Relaxed structures: Pt2CuIn

A uniaxial stress strained Pt2CuIn along [100]. Positive strain is tensile. The atoms and the rest of the lattice relaxed, so that the only stress is the imposed one.

Pt2CuIn (P4/mmm), -2% uniaxial strain along [100], relaxed in PBE (VASP):
{"group": "Pmmm", "cell": {"a": 3.869, "b": 3.988, "c": 4.096}, "sites": [["Cu", "1a", 0, 0, 0], ["In", "1g", 0, 0.5, 0.5], ["Pt", "1d", 0.5, 0, 0.5], ["Pt", "1f", 0.5, 0.5, 0]]}

Pt2CuIn (P4/mmm), -1% uniaxial strain along [100], relaxed in PBE (VASP):
{"group": "Pmmm", "cell": {"a": 3.85, "b": 4.029, "c": 4.083}, "sites": [["Cu", "1a", 0, 0, 0], ["In", "1g", 0, 0.5, 0.5], ["Pt", "1d", 0.5, 0, 0.5], ["Pt", "1f", 0.5, 0.5, 0]]}

Pt2CuIn (P4/mmm), +1% uniaxial strain along [100], relaxed in PBE (VASP):
{"group": "Pmmm", "cell": {"a": 3.816, "b": 4.056, "c": 4.11}, "sites": [["Cu", "1a", 0, 0, 0], ["In", "1g", 0, 0.5, 0.5], ["Pt", "1d", 0.5, 0, 0.5], ["Pt", "1f", 0.5, 0.5, 0]]}

Pt2CuIn (P4/mmm), +2% uniaxial strain along [100], relaxed in PBE (VASP):
{"group": "Pmmm", "cell": {"a": 3.801, "b": 4.044, "c": 4.151}, "sites": [["Cu", "1a", 0, 0, 0], ["In", "1g", 0, 0.5, 0.5], ["Pt", "1d", 0.5, 0, 0.5], ["Pt", "1f", 0.5, 0.5, 0]]}

Pt2CuIn (P4/mmm), +2% uniaxial strain along [100], other dimensions held, relaxed in PBE (VASP):
{"group": "Pmmm", "cell": {"a": 3.833, "b": 4.069, "c": 4.151}, "sites": [["Cu", "1a", 0, 0, 0], ["In", "1g", 0, 0.5, 0.5], ["Pt", "1d", 0.5, 0, 0.5], ["Pt", "1f", 0.5, 0.5, 0]]}
